Ba2AlSbO6 (Fm-3m)

Ba2AlSbO6 was derived from Sr2AlSbO6 (Fm-3m) by replacing Sr by Ba.

How was it computed?
Structure relaxed by PBEsol in the program VASP. Also run on that structure: G0W0@PBE (VASP) and MS2 (GPAW). Relaxed separately: the machine-learned potential MACE-MPA-0.

Computing times, on virtual CPUs of a shared Intel Xeon server
Method | k-points | One run
PBEsol (VASP) | 6×6×6 | not given
MS2 (GPAW) | 6×6×6 | 5.8 min on 2 CPUs
PBE0@PBE (GPAW) | 4×4×4 | 3.1 min on 4 CPUs
G0W0@PBE (VASP) | 3×3×3 | not given
MACE-MPA-0 | n/a | under 1 s on 1 CPU
One run is the wall time to compute the 10-atom cell from scratch, at fixed geometry with those k-points, plus any analysis of its bands, orbitals and charges, which differs between methods.

The G0W0@PBE gap is rough, as its k-mesh is coarse. Spin-orbit coupling is left out of the properties listed below, though the crystal holds Sb.

Where are the atoms?
data_Ba2AlSbO6
_symmetry_space_group_name_H-M 'Fm-3m'
_symmetry_Int_Tables_number 225
_cell_length_a 7.947
_cell_length_b 7.947
_cell_length_c 7.947
_cell_angle_alpha 90
_cell_angle_beta 90
_cell_angle_gamma 90
loop_
_atom_site_label
_atom_site_fract_x
_atom_site_fract_y
_atom_site_fract_z
O1 0 0 0.2467
Al1 0 0 0
Ba1 0.25 0.25 0.25
Sb1 0 0 0.5

Al has 6 O at 1.96 Å; Sb has 6 O at 2.01 Å.

What does the calculation predict?
Property | Method and value
Band gap (eV) | PBEsol gives 1.53, G0W0@PBE gives 3.32, MS2 gives 1.99
Formation energy (eV/atom) | PBEsol gives −2.610, MACE-MPA-0 gives −2.573
Volume per atom (Å³) | PBEsol gives 12.55, MACE-MPA-0 gives 13.16
Mean static permittivity | PBEsol gives 17.0
Bulk modulus (GPa) | PBEsol gives 162, MACE-MPA-0 gives 144
Harmonic-mean electron mass (m_e) | PBEsol gives 0.243
Mean electronic permittivity | PBEsol gives 4.54

In PBEsol the gap is direct; the valence edge is mainly O p; the conduction edge is mainly Sb s, O s and Al s.

What is known of its stability?
At 0 K, PBEsol finds no imaginary vibration at the zone centre.